Relaxed structures: InGa2AlO6

Superlattices of InGa2AlO6 and InSc2AlO6 were built with (0001) interfaces. Each has n planes of Ga and then n of Sc, and n was varied. Each stands free: its atoms and lattice relaxed, so the two kinds of layer share one in-plane lattice. The two pure crystals are given unstrained, in the same structure.

InScGaAlO6 (R3), 1 + 1 superlattice, relaxed in LDA (VASP):
{"group": "R3", "cell": {"a": 5.086, "c": 13.844}, "sites": [["Al", "3a", 0, 0, 0.3479], ["Ga", "3a", 0, 0, 0.6505], ["In", "3a", 0, 0, 0.8619], ["O", "9b", 0.0257, 0.723, 0.2554], ["O", "9b", 0.034, 0.3437, 0.4115], ["Sc", "3a", 0, 0, 0.1389]]}

InScGaAlO6 (R3), 2 + 2 superlattice, relaxed in LDA (VASP):
{"group": "R3", "cell": {"a": 5.11, "c": 27.459}, "sites": [["Al", "3a", 0, 0, 0.1762], ["Al", "3a", 0, 0, 0.673], ["Ga", "3a", 0, 0, 0.3231], ["Ga", "3a", 0, 0, 0.5706], ["In", "3a", 0, 0, 0.4295], ["In", "3a", 0, 0, 0.931], ["O", "9b", 0.0026, 0.6578, 0.5415], ["O", "9b", 0.0102, 0.6427, 0.0384], ["O", "9b", 0.0557, 0.3794, 0.7944], ["O", "9b", 0.059, 0.3685, 0.2932], ["Sc", "3a", 0, 0, 0.0694], ["Sc", "3a", 0, 0, 0.8248]]}

InSc2AlO6 (R3), relaxed in LDA (VASP):
{"group": "R3", "cell": {"a": 5.193, "c": 13.848}, "sites": [["Al", "3a", 0, 0, 0.3493], ["In", "3a", 0, 0, 0.8591], ["O", "9b", 0.0046, 0.7199, 0.255], ["O", "9b", 0.0303, 0.3356, 0.4138], ["Sc", "3a", 0, 0, 0.1392], ["Sc", "3a", 0, 0, 0.646]]}
